Cubic K2CuAsCl6 from first principles

K2CuAsCl6 was modelled from K2CuSbBr6 (Fm-3m) by replacing Br by Cl, then replacing Sb by As.

How was it computed?
Structure relaxed by PBEsol in the program GPAW. Also run on that structure: the hybrid HSE03 (VASP) and rSCAN (GPAW). Relaxed separately: the machine-learned potential SevenNet-l3i5.

Computing times, on virtual CPUs of a shared server
Method | k-points | One run
PBEsol (GPAW) | 4×4×4 | 79 s on 2 CPUs
rSCAN (GPAW) | 4×4×4 | 3.1 min on 2 CPUs
HSE03 (VASP) | 3×3×3 | not given
SevenNet-l3i5 | n/a | under 1 s on 1 CPU
One run is the wall time to compute the 10-atom cell from scratch, at fixed geometry with those k-points, plus any analysis of its bands, orbitals and charges, which differs between methods.

A machine-learned potential finds that this structure, once disturbed, distorts and gains at least 35 meV per atom.

Where are the atoms?
Cubic, Fm-3m (No. 225), with a = 9.848 Å
K 8c (1/4, 1/4, 1/4)
Cu 4a (0, 0, 0)
Cl 24e (0, 0, 0.247)
As 4b (0, 0, 1/2)

Cu has 6 Cl at 2.43 Å; As has 6 Cl at 2.49 Å.

What is known of its stability?
At 0 K, PBEsol finds it unstable, with imaginary vibration at the zone centre (down to 44i cm⁻¹).

What does the calculation predict?
Property | Method and value
Band gap (eV) | PBEsol gives 0.40, HSE03 gives 1.22, rSCAN gives 0.61
Formation energy (eV/atom) | PBEsol gives −1.207, SevenNet-l3i5 gives −1.173
Volume per atom (Å³) | PBEsol gives 23.88, SevenNet-l3i5 gives 25.49
Bulk modulus (GPa) | PBEsol gives 40, SevenNet-l3i5 gives 32
Harmonic-mean electron mass (m_e) | PBEsol gives 0.340, rSCAN gives 0.353
Harmonic-mean hole mass (m_e) | PBEsol gives 0.35, rSCAN gives 0.35
Shear modulus (GPa) | PBEsol gives 15, SevenNet-l3i5 gives 6
Debye temperature from elasticity (K) | PBEsol gives 260, SevenNet-l3i5 gives 164
Highest TO phonon at Γ (cm⁻¹) | PBEsol gives 289, SevenNet-l3i5 gives 272

In PBEsol the gap is indirect; the valence edge is mainly Cu d and Cl p; the conduction edge is mainly As p and Cu s.